Relaxed structures: In3Ga3Al2P8

One point defect at a time was put into In3Ga3Al2P8: Al vacancy (site 2 of 2); P-on-Ga antisite (site 2 of 2); Ga-on-In antisite (site 2 of 2). The perfect cell has 32 atoms. Its lattice was held, and the atoms relaxed.

In3Ga3Al2P8 (P-4), relaxed in r2SCAN:
{"group": "P-4", "cell": {"a": 5.632, "c": 11.212}, "sites": [["Al", "1a", 0, 0, 0], ["Al", "1b", 0, 0, 0.5], ["Ga", "1c", 0.5, 0.5, 0], ["Ga", "2g", 0, 0.5, 0.755], ["In", "1d", 0.5, 0.5, 0.5], ["In", "2g", 0, 0.5, 0.2458], ["P", "4h", 0.2235, 0.2517, 0.6273], ["P", "4h", 0.2381, 0.7355, 0.8827]]}

In3Ga3Al2P8 (P-4), relaxed in PBEsol:
{"group": "P-4", "cell": {"a": 5.613, "c": 11.179}, "sites": [["Al", "1a", 0, 0, 0], ["Al", "1b", 0, 0, 0.5], ["Ga", "1c", 0.5, 0.5, 0], ["Ga", "2g", 0, 0.5, 0.7551], ["In", "1d", 0.5, 0.5, 0.5], ["In", "2g", 0, 0.5, 0.2458], ["P", "4h", 0.224, 0.2519, 0.6274], ["P", "4h", 0.2385, 0.7355, 0.8826]]}

In3Ga3Al2P8 (P-4), relaxed in r2SCAN+D3(BJ):
{"group": "P-4", "cell": {"a": 5.607, "c": 11.162}, "sites": [["Al", "1a", 0, 0, 0], ["Al", "1b", 0, 0, 0.5], ["Ga", "1c", 0.5, 0.5, 0], ["Ga", "2g", 0, 0.5, 0.7551], ["In", "1d", 0.5, 0.5, 0.5], ["In", "2g", 0, 0.5, 0.2458], ["P", "4h", 0.2233, 0.2517, 0.6273], ["P", "4h", 0.2381, 0.7354, 0.8828]]}

A neutral Al vacancy (site 2 of 2) in In3Ga3Al2P8 (P-4), 32-atom cell, relaxed in r2SCAN:
{"group": "I-4", "cell": {"a": 7.965, "c": 22.424}, "sites": [["Al", "2c", 0, 0.5, 0.25], ["Al", "4f", 0, 0.5, 0.0001], ["Ga", "2a", 0, 0, 0], ["Ga", "2b", 0, 0, 0.5], ["Ga", "8g", 0.2449, 0.2504, 0.8757], ["In", "4e", 0, 0, 0.2485], ["In", "8g", 0.245, 0.7483, 0.8753], ["P", "8g", 0.0126, 0.752, 0.0592], ["P", "8g", 0.0135, 0.2615, 0.3137], ["P", "8g", 0.0139, 0.7513, 0.5588], ["P", "8g", 0.014, 0.2731, 0.811]]}

A neutral Al vacancy (site 2 of 2) in In3Ga3Al2P8 (P-4), 32-atom cell, relaxed in PBEsol:
{"group": "I-4", "cell": {"a": 7.938, "c": 22.358}, "sites": [["Al", "2b", 0, 0, 0.5], ["Al", "4e", 0, 0, 0.2513], ["Ga", "2c", 0, 0.5, 0.25], ["Ga", "2d", 0, 0.5, 0.75], ["Ga", "8g", 0.2424, 0.7525, 0.1244], ["In", "4f", 0, 0.5, 0.0037], ["In", "8g", 0.2428, 0.2477, 0.1244], ["P", "8g", 0.0131, 0.7595, 0.5633], ["P", "8g", 0.0132, 0.7842, 0.058], ["P", "8g", 0.0133, 0.2536, 0.3106], ["P", "8g", 0.0133, 0.2505, 0.8089]]}

A neutral Al vacancy (site 2 of 2) in In3Ga3Al2P8 (P-4), 32-atom cell, relaxed in r2SCAN+D3(BJ):
{"group": "I-4", "cell": {"a": 7.93, "c": 22.324}, "sites": [["Al", "2c", 0, 0.5, 0.25], ["Al", "4f", 0, 0.5, 0.0008], ["Ga", "2a", 0, 0, 0], ["Ga", "2b", 0, 0, 0.5], ["Ga", "8g", 0.244, 0.2516, 0.8752], ["In", "4e", 0, 0, 0.2475], ["In", "8g", 0.2441, 0.7476, 0.8749], ["P", "8g", 0.0129, 0.7528, 0.0598], ["P", "8g", 0.0134, 0.2608, 0.3135], ["P", "8g", 0.0138, 0.7508, 0.5587], ["P", "8g", 0.0138, 0.2784, 0.8097]]}

A neutral P-on-Ga antisite (site 2 of 2) in In3Ga3Al2P8 (P-4), 32-atom cell, spin-polarized, relaxed in r2SCAN:
{"group": "I-4", "cell": {"a": 7.965, "c": 22.424}, "sites": [["Al", "2a", 0, 0, 0], ["Al", "2b", 0, 0, 0.5], ["Al", "4e", 0, 0, 0.2489], ["Ga", "2d", 0, 0.5, 0.75], ["Ga", "8g", 0.2496, 0.7499, 0.6278], ["In", "4f", 0, 0.5, 0.5002], ["In", "8g", 0.2494, 0.7497, 0.3722], ["P", "2c", 0, 0.5, 0.25], ["P", "8g", 0.0134, 0.252, 0.8088], ["P", "8g", 0.0135, 0.7632, 0.5639], ["P", "8g", 0.0139, 0.2473, 0.3073], ["P", "8g", 0.0141, 0.762, 0.0639]]}

A neutral P-on-Ga antisite (site 2 of 2) in In3Ga3Al2P8 (P-4), 32-atom cell, spin-polarized, relaxed in PBEsol:
{"group": "I-4", "cell": {"a": 7.938, "c": 22.358}, "sites": [["Al", "2c", 0, 0.5, 0.25], ["Al", "2d", 0, 0.5, 0.75], ["Al", "4f", 0, 0.5, 0.5012], ["Ga", "2b", 0, 0, 0.5], ["Ga", "8g", 0.2498, 0.7501, 0.1221], ["In", "4e", 0, 0, 0.2506], ["In", "8g", 0.2491, 0.2492, 0.122], ["P", "2a", 0, 0, 0], ["P", "8g", 0.0132, 0.2634, 0.3143], ["P", "8g", 0.0133, 0.7522, 0.5588], ["P", "8g", 0.0138, 0.7493, 0.0569], ["P", "8g", 0.0138, 0.2613, 0.8139]]}

A neutral P-on-Ga antisite (site 2 of 2) in In3Ga3Al2P8 (P-4), 32-atom cell, spin-polarized, relaxed in r2SCAN+D3(BJ):
{"group": "I-4", "cell": {"a": 7.93, "c": 22.324}, "sites": [["Al", "2a", 0, 0, 0], ["Al", "2b", 0, 0, 0.5], ["Al", "4e", 0, 0, 0.2488], ["Ga", "2d", 0, 0.5, 0.75], ["Ga", "8g", 0.2498, 0.7501, 0.6279], ["In", "4f", 0, 0.5, 0.5004], ["In", "8g", 0.2492, 0.7495, 0.3721], ["P", "2c", 0, 0.5, 0.25], ["P", "8g", 0.0134, 0.2521, 0.8088], ["P", "8g", 0.0135, 0.7635, 0.564], ["P", "8g", 0.0139, 0.2478, 0.3071], ["P", "8g", 0.0141, 0.7619, 0.0639]]}

A neutral Ga-on-In antisite (site 2 of 2) in In3Ga3Al2P8 (P-4), 32-atom cell, relaxed in r2SCAN:
{"group": "I-4", "cell": {"a": 7.965, "c": 22.424}, "sites": [["Al", "2a", 0, 0, 0], ["Al", "2b", 0, 0, 0.5], ["Al", "4e", 0, 0, 0.2505], ["Ga", "2d", 0, 0.5, 0.75], ["Ga", "4f", 0, 0.5, 0.0021], ["Ga", "8g", 0.2466, 0.747, 0.8763], ["In", "2c", 0, 0.5, 0.25], ["In", "8g", 0.2469, 0.2526, 0.8761], ["P", "8g", 0.0132, 0.2528, 0.558], ["P", "8g", 0.0134, 0.2483, 0.0604], ["P", "8g", 0.0135, 0.75, 0.8096], ["P", "8g", 0.0139, 0.7625, 0.3139]]}

A neutral Ga-on-In antisite (site 2 of 2) in In3Ga3Al2P8 (P-4), 32-atom cell, relaxed in PBEsol:
{"group": "I-4", "cell": {"a": 7.938, "c": 22.358}, "sites": [["Al", "2a", 0, 0, 0], ["Al", "2b", 0, 0, 0.5], ["Al", "4e", 0, 0, 0.2504], ["Ga", "2d", 0, 0.5, 0.75], ["Ga", "4f", 0, 0.5, 0.0022], ["Ga", "8g", 0.2465, 0.747, 0.8763], ["In", "2c", 0, 0.5, 0.25], ["In", "8g", 0.2469, 0.2526, 0.8761], ["P", "8g", 0.0131, 0.2531, 0.5581], ["P", "8g", 0.0132, 0.2485, 0.0605], ["P", "8g", 0.0134, 0.7497, 0.8097], ["P", "8g", 0.0138, 0.7622, 0.314]]}

A neutral Ga-on-In antisite (site 2 of 2) in In3Ga3Al2P8 (P-4), 32-atom cell, relaxed in r2SCAN+D3(BJ):
{"group": "I-4", "cell": {"a": 7.93, "c": 22.324}, "sites": [["Al", "2a", 0, 0, 0], ["Al", "2b", 0, 0, 0.5], ["Al", "4e", 0, 0, 0.2505], ["Ga", "2d", 0, 0.5, 0.75], ["Ga", "4f", 0, 0.5, 0.0022], ["Ga", "8g", 0.2465, 0.7469, 0.8763], ["In", "2c", 0, 0.5, 0.25], ["In", "8g", 0.2469, 0.2526, 0.8761], ["P", "8g", 0.0133, 0.2529, 0.558], ["P", "8g", 0.0135, 0.2483, 0.0605], ["P", "8g", 0.0136, 0.7499, 0.8096], ["P", "8g", 0.014, 0.7626, 0.3139]]}
